Relaxed structures: SnSiO4

Films of SnSiO4 with (110) faces were cut to different thicknesses. Each has the bulk's composition, and bare surfaces. The in-plane lattice was held at the bulk's, and all atoms relaxed.

SnSiO4 (I41/amd), relaxed in PBE (GPAW):
{"group": "I4_1/amd", "origin": 2, "cell": {"a": 6.56, "c": 6.134}, "sites": [["O", "16h", 0, 0.0644, 0.6924], ["Si", "4a", 0, 0.25, 0.875], ["Sn", "4b", 0, 0.25, 0.375]]}

The (110) surface of SnSiO4 (I41/amd), 4.6 Å film, relaxed in PBE (GPAW):
12
Lattice="5.5606 0.0075 0 -2.1848 5.1135 0 0 0 17.0406" pbc="T T F"
O 1.218 0.805 6.349
O 2.158 4.316 6.349
Si 0 0 7.209
Sn 1.688 2.56 7.42
O -0.298 1.398 8.132
O 3.674 3.723 8.132
O 2.483 1.402 8.909
O 0.893 3.719 8.909
Sn -1.092 2.557 9.62
Si 2.78 0.004 9.832
O 3.998 0.809 10.691
O -0.622 4.312 10.691

The (110) surface of SnSiO4 (I41/amd), 7.0 Å film, relaxed in PBE (GPAW):
18
Lattice="5.5606 0.0075 0 -2.1848 5.1135 0 0 0 19.363" pbc="T T F"
O 1.229 0.792 6.366
O 2.147 4.329 6.366
Si 0 0 7.234
Sn 1.688 2.56 7.418
O -0.244 1.396 8.172
O 3.62 3.725 8.172
O 2.649 1.41 8.824
O 0.727 3.711 8.824
Si 2.78 0.004 9.681
Sn -1.092 2.557 9.681
O 4.124 0.437 10.538
O -0.748 4.684 10.538
O 0.309 2.235 11.191
O 3.067 2.886 11.191
Sn 0 0 11.945
Si 1.688 2.56 12.129
O 1.444 1.118 12.997
O 1.932 4.002 12.997

The (110) surface of SnSiO4 (I41/amd), 9.3 Å film, relaxed in PBE (GPAW):
24
Lattice="5.5606 0.0075 0 -2.1848 5.1135 0 0 0 21.6853" pbc="T T F"
O 1.23 0.793 6.369
O 2.146 4.328 6.369
Si 0 0 7.236
Sn 1.688 2.56 7.418
O -0.258 1.397 8.166
O 3.634 3.724 8.166
O 2.632 1.415 8.838
O 0.744 3.706 8.838
Si 2.78 0.004 9.691
Sn -1.092 2.557 9.682
O 4.096 0.487 10.564
O -0.72 4.633 10.564
O 0.372 2.077 11.121
O 3.004 3.044 11.121
Sn 0 0 12.003
Si 1.688 2.56 11.994
O 1.836 1.15 12.848
O 1.539 3.971 12.848
O 4.726 1.168 13.519
O -1.35 3.953 13.519
Sn 2.78 0.004 14.268
Si -1.092 2.557 14.45
O 3.238 1.771 15.317
O 0.138 3.35 15.317
